Crystal record: SrMg2La (Fm-3m)

SrMg2La was modelled from CaMg2La (Fm-3m) by replacing Ca by Lu, then replacing Lu by Sr.

Method
Structure relaxed by PBEsol in the program VASP. Also run on that structure: the hybrid HSE06 (VASP). Relaxed separately: the machine-learned potential PET-OMat-S and r2SCAN (VASP).

Computing times, on virtual CPUs of a shared AMD EPYC server
Method | k-points | One run
PBEsol (VASP) | 8×8×8 | 43 s on 1 CPU
r2SCAN (VASP) | 8×8×8 | 94 s on 2 CPUs
HSE06 (VASP) | 6×6×6 | 2.9 min on 4 CPUs
HSE12 (VASP) | 6×6×6 | 3.5 min on 4 CPUs
PET-OMat-S | n/a | under 1 s on 1 CPU
One run is the wall time to compute the 4-atom cell from scratch, at fixed geometry with those k-points, plus any analysis of its bands, orbitals and charges, which differs between methods. HSE06 (VASP) takes its exact exchange from every second k-point along each axis. HSE12 (VASP) takes its exact exchange from every second k-point along each axis.

The Fermi velocity is from interpolated bands, which at times puts it 10 to 20% too low. HSE06 tends to make a metal's bands too wide and its moments too large, so a GGA is often nearer to measurement. The density of states is a broadened average over interpolated bands, and can be 20% or more from the value at the Fermi level itself.

Structure
The crystal is cubic (Fm-3m). Its primitive cell in JSON:
{"lattice_angstrom": [[0.0, 4.0158, 4.0158], [4.0158, 0.0, 4.0158], [4.0158, 4.0158, 0.0]], "species": ["Mg", "Mg", "Sr", "La"], "fractional": [[0.25, 0.25, 0.25], [0.75, 0.75, 0.75], [0.0, 0.0, 0.0], [0.5, 0.5, 0.5]]}

Properties
Property | PBEsol | HSE06 | PET-OMat-S | r2SCAN
Formation energy (eV/atom) | −0.039 | n/a | −0.056 | −0.065
Volume per atom (Å³) | 32.38 | n/a | 33.69 | 33.95
Bulk modulus (GPa) | n/a | n/a | 26 | 27
Density of states at E_F (states/eV per atom) | 1.09 | 0.75 | n/a | 0.94
Shear modulus (GPa) | n/a | n/a | 15 | 17
Debye temperature from elasticity (K) | n/a | n/a | 214 | 230
Highest phonon at Γ (cm⁻¹) | n/a | n/a | 181 | 189
Mean Fermi velocity (10⁵ m/s) | 3.0 | 4.5 | n/a | 3.4

It has no band gap in PBEsol. It has none in HSE06 or HSE12 either.

Stability
At 0 K, PBEsol in the program GPAW finds no imaginary vibration at the zone centre.